Computed properties of WMoCS (P3m1)

WMoCS was derived from WMoCN (P3m1; itself made from MoN by substitution) by replacing N by S.

Method
PBEsol: plane-wave DFT, gave the structure
PET-MAD-S 1.6: machine-learned potential, relaxed for itself

Computing times, on virtual CPUs of a shared Intel Xeon (Granite Rapids) server
Method | k-points | One run
PBEsol | 15×15×6 | 42 s on 1 CPU
r2SCAN | 15×15×6 | 49 s on 1 CPU
PET-MAD-S 1.6 | n/a | under 1 s on 1 CPU
One run is the wall time to compute the 4-atom cell from scratch, at fixed geometry with those k-points, plus any analysis of its bands, orbitals and charges, which differs between methods.

The formation energy's elemental references include diamond-cubic C and the S8 molecule. The plasma energy is the unscreened one, from the bands' slopes on the Fermi surface, which was sampled on a fine grid of its own, and not on the k-mesh. It is not the plasmon's energy, which is shifted by transitions between bands. Among metals that have been measured, Drude fits to optical data mostly come within 10% of such values for simple and noble metals. They are up to about 40% lower for transition metals and their compounds, and lower still for strongly correlated ones. The mean over directions is a root mean square. Spin-orbit coupling can matter with W: in tests on metals with 5d elements, it lowered the plasma energy by 5% typically and 17% at most. The resistivity is only the part that phonons cause in a perfect, ordered crystal, by the Boltzmann equation with harmonic phonons and no thermal expansion. In tests, half of 39 compounds measured 1.2 to 2 times PBEsol's, in part from their defects. A third measured more, carbides often several times as much, and a few somewhat less. Spin-orbit coupling is left out, and can matter with W: in tests with Ta, W, Re, Ir and Pt, leaving it out put the resistivity 4 to 36% low. With a mean free path under about 3 nm a real metal's resistivity begins to saturate. That is left out, and may be why PBEsol puts titanium's and vanadium's about 25% high. The mean over directions is the inverse of the mean conductivity, and is near a polycrystal's value.

Structure
The crystal is trigonal (P3m1). Its primitive cell in extended XYZ format, in Å:
4
Lattice="3.0112 0 0 -1.5056 2.6078 0 0 0 6.1824" pbc="T T T"
C 1.506 0.869 4.644
S 0 0 1.541
Mo 0 1.739 3.286
W 0 1.739 5.985

Properties
Formation energy (eV/atom): PBEsol gives −0.173, PET-MAD-S 1.6 gives −0.081
Volume per atom (Å³): PBEsol gives 12.14, PET-MAD-S 1.6 gives 12.41
Resistivity from phonons at 300 K (mean over directions), in μΩ cm: PBEsol gives 39.8
Drude plasma energy (mean over directions), in eV: PBEsol gives 5.91

It has no band gap in PBEsol, and the states at the Fermi level are mainly Mo d and W d.

Stability
At 0 K, PBEsol finds no imaginary vibration in a supercell of 72 atoms, though PET-MAD-S 1.6 finds it unstable, with imaginary vibration in a supercell of 16 atoms (down to 54i cm⁻¹).